Relaxed structures: SmScO3

Films of SmScO3 were cut with (001) or (100) faces. Each has the bulk's composition, and bare surfaces. The in-plane lattice was held at the bulk's, and all atoms relaxed.

SmScO3 (Pnma), spin-polarized, relaxed in r2SCAN:
{"group": "Pnma", "cell": {"a": 5.749, "b": 7.941, "c": 5.555}, "sites": [["O", "4c", 0.0443, 0.75, 0.1141], ["O", "8d", 0.1941, 0.559, 0.6928], ["Sc", "4a", 0, 0, 0], ["Sm", "4c", 0.0519, 0.25, 0.4874]]}
